Computed properties of Ba5BiSbO2 (Cm)

This crystal was built from Ba5Bi2O2 (C2/m) by replacing 50% of the Bi by Sb in an ordered pattern.

How was it computed?
We optimised the atoms and lattice with plane-wave HSE06 in VASP, keeping the symmetry. We then ran LAK (VASP) on the result. For comparison we relaxed it with r2SCAN (VASP) and the machine-learned potential MACE-MPA-0.

Computing times, on virtual CPUs of a shared AMD EPYC server
Method | k-points | One run
HSE06 (VASP) | 3×3×2 | 9.9 min on 16 CPUs
r2SCAN (VASP) | 5×5×3 | 4.6 min on 8 CPUs
LAK (VASP) | 5×5×3 | 11 min on 2 CPUs
HLE17 (VASP) | 5×5×3 | 12 min on 4 CPUs
DD-r2SCANH (VASP) | 3×3×2 | 2.9 min on 16 CPUs
MACE-MPA-0 | n/a | under 1 s on 1 CPU
One run is the wall time to compute the 9-atom cell from scratch, at fixed geometry with those k-points, plus any analysis of its bands, orbitals and charges, which differs between methods. One run of DD-r2SCANH (VASP) leaves out the run for its permittivity. Semilocal runs correct the energies, forces and stresses of HSE06 (VASP) for a coarse k-mesh, and a single run's time leaves them out.

Spin-orbit coupling is left out of the properties listed below, though the crystal holds Bi and Sb. The HSE06 k-mesh is coarse, which can put its gap about 0.05 eV off.

Where are the atoms?
data_Ba5BiSbO2
_symmetry_space_group_name_H-M 'Cm'
_symmetry_Int_Tables_number 8
_cell_length_a 14.323
_cell_length_b 5.604
_cell_length_c 8.089
_cell_angle_alpha 90
_cell_angle_beta 106.24
_cell_angle_gamma 90
loop_
_atom_site_label
_atom_site_fract_x
_atom_site_fract_y
_atom_site_fract_z
O1 0.84 0 0.1114
O2 0.1621 0 0.8906
Ba1 0.0027 0 0.0045
Ba2 0.8486 0 0.4237
Ba3 0.1426 0 0.5738
Ba4 0.6711 0 0.9059
Ba5 0.3327 0 0.0954
Sb1 0.5988 0 0.296
Bi1 0.4015 0 0.6988

What does the calculation predict?
Property | Method and value
Band gap (eV) | HSE06 gives 1.53, r2SCAN gives 1.29, LAK gives 1.22
Formation energy (eV/atom) | HSE06 gives −1.784, r2SCAN gives −1.906, MACE-MPA-0 gives −1.667
Volume per atom (Å³) | HSE06 gives 34.63, r2SCAN gives 34.62, MACE-MPA-0 gives 35.71
Bulk modulus (GPa) | MACE-MPA-0 gives 27
Harmonic-mean electron mass (m_e) | r2SCAN gives 0.812

Local-orbital PBEsol+D3 in the program SIESTA disagrees on the harmonic-mean electron mass, giving 0.566 m_e.

What is known of its stability?
At 0 K, MACE-MPA-0 finds no imaginary vibration in a supercell of 72 atoms.